Relaxed structures: Li2O

In Li2O, every O atom was replaced by S or Se. Each began in the structure of Li2O, and the atoms and the lattice relaxed within its symmetry.

Li2O (Fm-3m), relaxed in PBE+D3(BJ) (CP2K):
{"group": "Fm-3m", "cell": {"a": 4.553}, "sites": [["Li", "8c", 0.25, 0.25, 0.25], ["O", "4a", 0, 0, 0]]}

Li2S (Fm-3m), relaxed in PBE+D3(BJ) (CP2K):
{"group": "Fm-3m", "cell": {"a": 5.605}, "sites": [["Li", "8c", 0.25, 0.25, 0.25], ["S", "4a", 0, 0, 0]]}

Li2Se (Fm-3m), relaxed in SCAN (GPAW):
{"group": "Fm-3m", "cell": {"a": 5.995}, "sites": [["Li", "8c", 0.25, 0.25, 0.25], ["Se", "4a", 0, 0, 0]]}
